Relaxed structures: InGaAl2N4

Biaxial strain was applied to InGaAl2N4 in the (110) plane. Positive strain is tensile. The atoms and the rest of the lattice relaxed, so that the only stress is the imposed one.

InGaAl2N4 (P-42m), relaxed in r2SCAN (VASP):
{"group": "P-42m", "cell": {"a": 4.558, "c": 4.558}, "sites": [["Al", "2f", 0, 0.5, 0.5], ["Ga", "1a", 0, 0, 0], ["In", "1d", 0.5, 0.5, 0], ["N", "4n", 0.2362, 0.2362, 0.724]]}

InGaAl2N4 (P-42m), +0.8% biaxial strain in the (110) plane, relaxed in r2SCAN (VASP):
{"group": "Cmm2", "cell": {"a": 6.416, "b": 6.498, "c": 4.594}, "sites": [["Al", "4c", 0.25, 0.25, 0.4993], ["Ga", "2a", 0, 0, 0.9999], ["In", "2b", 0, 0.5, 0.9976], ["N", "4d", 0.2367, 0, 0.2767], ["N", "4e", 0, 0.2359, 0.7252]]}

InGaAl2N4 (P-42m), +0.8% biaxial strain in the (110) plane, relaxed in PBEsol (VASP):
{"group": "Cmm2", "cell": {"a": 6.421, "b": 6.503, "c": 4.582}, "sites": [["Al", "4c", 0.25, 0.25, 0.4993], ["Ga", "2a", 0, 0, 0.9999], ["In", "2b", 0, 0.5, 0.9976], ["N", "4d", 0.2364, 0, 0.2756], ["N", "4e", 0, 0.2356, 0.7265]]}

InGaAl2N4 (P-42m), +1.6% biaxial strain in the (110) plane, relaxed in r2SCAN (VASP):
{"group": "Cmm2", "cell": {"a": 6.389, "b": 6.549, "c": 4.631}, "sites": [["Al", "4c", 0.25, 0.25, 0.4988], ["Ga", "2a", 0, 0, 0.9999], ["In", "2b", 0, 0.5, 0.9955], ["N", "4d", 0.2372, 0, 0.2773], ["N", "4e", 0, 0.2357, 0.7262]]}

InGaAl2N4 (P-42m), +1.6% biaxial strain in the (110) plane, relaxed in PBEsol (VASP):
{"group": "Cmm2", "cell": {"a": 6.392, "b": 6.554, "c": 4.619}, "sites": [["Al", "4c", 0.25, 0.25, 0.4986], ["Ga", "2a", 0, 0, 0.9998], ["In", "2b", 0, 0.5, 0.9954], ["N", "4d", 0.2369, 0, 0.2762], ["N", "4e", 0, 0.2353, 0.7276]]}

InGaAl2N4 (P-42m), +2.4% biaxial strain in the (110) plane, relaxed in r2SCAN (VASP):
{"group": "Cmm2", "cell": {"a": 6.364, "b": 6.601, "c": 4.667}, "sites": [["Al", "4c", 0.25, 0.25, 0.4984], ["Ga", "2a", 0, 0, 0.9999], ["In", "2b", 0, 0.5, 0.9936], ["N", "4d", 0.2376, 0, 0.2778], ["N", "4e", 0, 0.2355, 0.7271]]}

InGaAl2N4 (P-42m), +2.4% biaxial strain in the (110) plane, relaxed in PBEsol (VASP):
{"group": "Cmm2", "cell": {"a": 6.366, "b": 6.606, "c": 4.655}, "sites": [["Al", "4c", 0.25, 0.25, 0.4981], ["Ga", "2a", 0, 0, 0.9997], ["In", "2b", 0, 0.5, 0.9935], ["N", "4d", 0.2373, 0, 0.2768], ["N", "4e", 0, 0.2351, 0.7285]]}

InGaAl2N4 (P-42m), +2.4% biaxial strain in the (110) plane, other dimensions held, relaxed in r2SCAN (VASP):
{"group": "Cmm2", "cell": {"a": 6.446, "b": 6.601, "c": 4.667}, "sites": [["Al", "4c", 0.25, 0.25, 0.499], ["Ga", "2a", 0, 0, 0], ["In", "2b", 0, 0.5, 0.996], ["N", "4d", 0.2373, 0, 0.2769], ["N", "4e", 0, 0.236, 0.7261]]}

InGaAl2N4 (P-42m), +2.4% biaxial strain in the (110) plane, other dimensions held, relaxed in PBEsol (VASP):
{"group": "Cmm2", "cell": {"a": 6.451, "b": 6.606, "c": 4.655}, "sites": [["Al", "4c", 0.25, 0.25, 0.4989], ["Ga", "2a", 0, 0, 0.9998], ["In", "2b", 0, 0.5, 0.996], ["N", "4d", 0.2369, 0, 0.2758], ["N", "4e", 0, 0.2357, 0.7274]]}
